Tetragonal Y4CdPdAg2 from first principles

Y4CdPdAg2 was modelled from Sc2PdAg (Fm-3m) by replacing Sc by Y, then making a 2 + 2 superlattice of Pd and Cd (001) planes.

How was it computed?
The geometry is from r2SCAN (VASP, 450 eV cutoff) under symmetry constraints. Single-point runs followed with the hybrid HSE06 (VASP). Values from PBEsol (VASP) and the machine-learned potential PET-OMAD-S follow a separate relaxation.

Computing times, on virtual CPUs of a shared Intel Xeon server
Method | k-points | One run
r2SCAN (VASP) | 6×6×2 | 4.5 min on 8 CPUs
PBEsol (VASP) | 6×6×2 | 2.8 min on 6 CPUs
TM (VASP) | 6×6×2 | 33 min on 6 CPUs
SCAN (VASP) | 6×6×2 | 12 min on 6 CPUs
HSE06 (VASP) | 6×6×2 | 33 min on 16 CPUs
PET-OMAD-S | n/a | under 1 s on 1 CPU
One run is the wall time to compute the 16-atom cell from scratch, at fixed geometry with those k-points, plus any analysis of its bands, orbitals and charges, which differs between methods. HSE06 (VASP) takes its exact exchange from every second k-point along each axis.

HSE06 tends to make a metal's bands too wide and its moments too large, so a GGA is often nearer to measurement. The density of states is a broadened average over interpolated bands, and can be 20% or more from the value at the Fermi level itself.

What does the calculation predict?
Formation energy (eV/atom): r2SCAN gives −0.497, PBEsol gives −0.472, PET-OMAD-S gives −0.479
Volume per atom (Å³): r2SCAN gives 23.72, PBEsol gives 22.87, PET-OMAD-S gives 22.83
Bulk modulus (GPa): PET-OMAD-S gives 73
Density of states within 0.4 eV of E_F (states/eV per atom): r2SCAN gives 0.66, HSE06 gives 0.50, PBEsol gives 0.75

It has no band gap in r2SCAN. It has none in HSE06 either.

What is known of its stability?
At 0 K, PET-OMAD-S finds no imaginary vibration in a supercell of 64 atoms.

Where are the atoms?
The crystal is tetragonal (P4/nmm). Its primitive cell in POSCAR format:
Y4CdPdAg2
1.0
5.1255 0 0
0 5.1255 0
0 0 14.4488
Y Cd Pd Ag
8 2 2 4
Direct
0.5 0 0.125
0.5 0 0.625
0 0.5 0.3846
0 0.5 0.8654
0 0.5 0.125
0 0.5 0.625
0.5 0 0.3846
0.5 0 0.8654
0 0 0.9956
0.5 0.5 0.2544
0 0 0.505
0.5 0.5 0.745
0.5 0.5 0.9986
0.5 0.5 0.5028
0 0 0.2514
0 0 0.7472